Relaxed structures: Sr2CrO4

Films of Sr2CrO4 with (001) faces were cut to different thicknesses. Each has the bulk's composition, and bare surfaces. Indices refer to the conventional cell of the ordered crystal (I4/mmm). The in-plane lattice was held at the bulk's, and all atoms relaxed.

The (001) surface of Sr2CrO4 (I4/mmm), 6.3 Å film, spin-polarized, relaxed in PBEsol:
7
Lattice="3.7514 0 0 0 3.7514 0 0 0 16.9339" pbc="T T F"
O 1.876 1.876 6.517
Sr 0 0 6.664
O 1.876 0 8.467
O 0 1.876 8.467
Cr 1.876 1.876 8.467
Sr 0 0 10.269
O 1.876 1.876 10.417

The (001) surface of Sr2CrO4 (I4/mmm), 6.3 Å film, spin-polarized, relaxed in r2SCAN:
7
Lattice="3.7735 0 0 0 3.7735 0 0 0 16.9339" pbc="T T F"
O 1.887 1.887 6.514
Sr 0 0 6.656
O 1.887 0 8.467
O 0 1.887 8.467
Cr 1.887 1.887 8.467
Sr 0 0 10.278
O 1.887 1.887 10.42

The (001) surface of Sr2CrO4 (I4/mmm), 12.5 Å film, spin-polarized, relaxed in PBEsol:
14
Lattice="3.7514 0 0 0 3.7514 0 0 0 23.1956" pbc="T T F"
O 1.876 1.876 6.514
Sr 0 0 6.671
Cr 1.876 1.876 8.449
O 1.876 0 8.455
O 0 1.876 8.455
Sr 0 0 10.296
O 1.876 1.876 10.433
O 0 0 12.763
Sr 1.876 1.876 12.899
Cr 0 0 14.747
O 1.876 0 14.741
O 0 1.876 14.741
Sr 1.876 1.876 16.524
O 0 0 16.682

The (001) surface of Sr2CrO4 (I4/mmm), 12.5 Å film, spin-polarized, relaxed in r2SCAN:
14
Lattice="3.7735 0 0 0 3.7735 0 0 0 23.1956" pbc="T T F"
O 1.887 1.887 6.48
Sr 0 0 6.627
O 1.887 0 8.429
O 0 1.887 8.429
Cr 1.887 1.887 8.424
Sr 0 0 10.285
O 1.887 1.887 10.416
O 0 0 12.78
Sr 1.887 1.887 12.911
Cr 0 0 14.772
O 1.887 0 14.767
O 0 1.887 14.767
Sr 1.887 1.887 16.569
O 0 0 16.716

The (001) surface of Sr2CrO4 (I4/mmm), 18.8 Å film, spin-polarized, relaxed in PBEsol:
21
Lattice="3.7514 0 0 0 3.7514 0 0 0 29.4572" pbc="T T F"
O 1.876 1.876 6.513
Sr 0 0 6.671
Cr 1.876 1.876 8.449
O 1.876 0 8.455
O 0 1.876 8.455
Sr 0 0 10.295
O 1.876 1.876 10.434
O 0 0 12.763
Sr 1.876 1.876 12.905
Cr 0 0 14.729
O 1.876 0 14.729
O 0 1.876 14.729
Sr 1.876 1.876 16.552
O 0 0 16.694
O 1.876 1.876 19.023
Sr 0 0 19.162
O 1.876 0 21.002
O 0 1.876 21.002
Cr 1.876 1.876 21.009
Sr 0 0 22.787
O 1.876 1.876 22.944

The (001) surface of Sr2CrO4 (I4/mmm), 18.8 Å film, spin-polarized, relaxed in r2SCAN:
21
Lattice="3.7735 0 0 0 3.7735 0 0 0 29.4572" pbc="T T F"
O 1.887 1.887 6.454
Sr 0 0 6.601
O 1.887 0 8.403
O 0 1.887 8.403
Cr 1.887 1.887 8.398
Sr 0 0 10.258
O 1.887 1.887 10.389
O 0 0 12.75
Sr 1.887 1.887 12.885
Cr 0 0 14.729
O 1.887 0 14.729
O 0 1.887 14.729
Sr 1.887 1.887 16.572
O 0 0 16.707
O 1.887 1.887 19.068
Sr 0 0 19.2
O 1.887 0 21.055
O 0 1.887 21.055
Cr 1.887 1.887 21.06
Sr 0 0 22.856
O 1.887 1.887 23.003
